Relaxed structures: MoSSe

The amount of P in MoSSe was varied, by putting it in place of one S atom in cells of 24 and 12 atoms. In each cell the atoms and the lattice relaxed.

P substituting for S in MoSSe (P-6m2), 12.5% P, relaxed in PBE+D3(BJ) (GPAW):
{"group": "P3m1", "cell": {"a": 6.444, "c": 12.137}, "sites": [["Mo", "1a", 0, 0, 0.0018], ["Mo", "1b", "1/3", "2/3", 0.4969], ["Mo", "3d", 0.3337, 0.1668, 0.4978], ["Mo", "3d", 0.5002, 0.0004, 0.0028], ["P", "1a", 0, 0, 0.3695], ["S", "1a", 0, 0, 0.624], ["S", "3d", 0.003, 0.5015, 0.6243], ["S", "3d", 0.5005, 0.0009, 0.3717], ["Se", "1b", "1/3", "2/3", 0.1413], ["Se", "1b", "1/3", "2/3", 0.8634], ["Se", "3d", 0.331, 0.1655, 0.1416], ["Se", "3d", 0.3339, 0.167, 0.8628]]}

P substituting for S in MoSSe (P-6m2), 25% P, spin-polarized, relaxed in PBE+D3(BJ) (GPAW):
12
Lattice="3.2172 0 0 -1.6086 2.7862 0 0 0 24.3217" pbc="T T T"
Mo 1.609 0.929 0.111
Se 0 1.857 1.813
P 1.609 0.929 4.483
Mo 0 1.857 6.058
S 1.609 0.929 7.588
Se 0 1.857 10.379
Mo 1.609 0.929 12.069
Se 0 1.857 13.766
S 1.609 0.929 16.711
Mo 0 1.857 18.255
S 1.609 0.929 19.799
Se 0 1.857 22.738
